Relaxed structures: Cd4SnS4Se

One point defect at a time was put into Cd4SnS4Se: Cd-on-S antisite (site 1 of 4); Cd vacancy (site 1 of 4). The perfect cell has 30 atoms. Its lattice was held, and the atoms relaxed.

A neutral Cd-on-S antisite (site 1 of 4) in Cd4SnS4Se (R3m), 30-atom cell, relaxed in r2SCAN:
30
Lattice="5.9043 -3.4089 0 5.9043 3.4089 0 1.9681 1.1363 16.0975" pbc="T T T"
Cd 3.777 -0.092 0.149
Cd 5.904 -3.223 0.15
Cd 8.033 -0.093 0.15
Cd 5.901 1.134 1.671
S 7.87 -2.27 1.779
S 9.842 1.133 1.779
Cd 5.906 -1.268 3.399
Cd 9.727 -1.069 3.399
Cd 7.986 2.338 3.394
S 3.971 0.02 4.883
S 7.842 0.027 4.889
S 5.912 3.369 4.889
Cd 1.968 1.137 6.443
Cd 9.841 1.136 6.443
Cd 5.904 1.136 6.454
S 5.903 -1.145 7.958
S 9.833 -1.133 7.958
S 7.88 2.277 7.972
Cd 3.936 0 9.483
Cd 7.871 0.001 9.481
Cd 5.904 3.408 9.481
S 7.87 -2.248 11.017
S 5.886 1.126 11.003
S 9.861 1.121 11.017
Sn 7.872 2.272 12.642
Sn 5.903 -1.138 12.789
Sn 9.838 -1.136 12.789
Se 3.861 -0.043 14.625
Se 7.874 0.08 14.614
Se 5.975 3.371 14.614

A neutral Cd-on-S antisite (site 1 of 4) in Cd4SnS4Se (R3m), 30-atom cell, relaxed in PBEsol (doubtful: it relaxed to a cell whose proportions differ from the given one's by over 8%):
30
Lattice="5.8409 -3.3723 0 5.8409 3.3723 0 1.947 1.1241 15.9038" pbc="T T T"
Cd 3.726 -0.097 0.146
Cd 5.84 -3.179 0.151
Cd 7.955 -0.098 0.151
Cd 5.837 1.122 1.653
S 7.788 -2.247 1.754
S 9.736 1.124 1.754
Cd 5.844 -1.247 3.369
Cd 9.63 -1.06 3.369
Cd 7.896 2.311 3.364
S 3.934 0.023 4.82
S 7.752 0.032 4.823
S 5.85 3.326 4.823
Cd 7.789 -2.247 6.362
Cd 5.841 1.124 6.381
Cd 9.737 1.124 6.362
S 5.841 -1.131 7.865
S 9.729 -1.121 7.865
S 7.794 2.252 7.882
Cd 3.892 -0.001 9.358
Cd 7.787 0.003 9.357
Cd 5.843 3.37 9.357
S 7.785 -2.213 10.885
S 5.811 1.107 10.875
S 9.764 1.103 10.885
Sn 7.786 2.247 12.472
Sn 5.839 -1.125 12.632
Sn 3.892 2.247 12.632
Se 7.788 0.1 14.45
Se 5.928 3.323 14.45
Se 3.8 -0.054 14.458

A neutral Cd vacancy (site 1 of 4) in Cd4SnS4Se (R3m), 30-atom cell, relaxed in r2SCAN:
29
Lattice="5.9043 -3.4089 0 5.9043 3.4089 0 1.9681 1.1363 16.0975" pbc="T T T"
Cd 7.872 0.001 0.321
Cd 5.905 3.408 0.321
S 7.749 -2.201 1.759
S 9.841 0.994 1.759
S 6.027 1.207 1.758
Cd 5.878 -1.12 3.216
Cd 3.937 2.241 3.216
Cd 7.899 2.288 3.217
S 3.937 0.001 4.778
S 7.87 0 4.934
S 5.903 3.407 4.934
Cd 7.861 -2.267 6.35
Cd 5.915 1.142 6.352
Cd 9.84 1.123 6.35
S 5.884 -1.134 8.02
S 3.928 2.253 8.02
S 7.902 2.289 8.017
Cd 3.945 0.005 9.491
Cd 7.864 0.006 9.468
Cd 5.905 3.398 9.468
S 7.868 -2.273 11.133
S 5.913 1.141 11.086
S 9.838 1.133 11.133
Sn 5.905 -1.154 12.833
Sn 9.826 -1.127 12.833
Sn 7.886 2.28 12.832
Se 3.916 -0.012 14.492
Se 7.892 -0.009 14.49
Se 11.81 0.021 14.49

A neutral Cd vacancy (site 1 of 4) in Cd4SnS4Se (R3m), 30-atom cell, relaxed in PBEsol (doubtful: it relaxed to a cell whose proportions differ from the given one's by over 8%):
29
Lattice="5.8409 -3.3723 0 5.8409 3.3723 0 1.947 1.1241 15.9038" pbc="T T T"
Cd 7.789 0 0.306
Cd 5.842 3.373 0.306
S 7.67 -2.18 1.738
S 9.735 0.988 1.738
S 5.959 1.192 1.735
Cd 5.818 -1.11 3.182
Cd 3.895 2.221 3.182
Cd 7.81 2.261 3.182
S 3.896 0.001 4.715
S 7.787 0.001 4.872
S 5.841 3.37 4.872
Cd 7.78 -2.244 6.275
Cd 5.848 1.128 6.278
Cd 9.735 1.115 6.275
S 5.819 -1.12 7.921
S 3.886 2.227 7.921
S 7.816 2.264 7.921
Cd 3.902 0.004 9.378
Cd 7.78 0.005 9.352
Cd 5.841 3.363 9.352
S 7.784 -2.246 10.987
S 5.846 1.127 10.953
S 9.734 1.119 10.987
Sn 5.841 -1.141 12.673
Sn 9.72 -1.115 12.673
Sn 7.802 2.256 12.672
Se 3.882 -0.007 14.34
Se 7.799 -0.006 14.338
Se 11.682 0.013 14.338
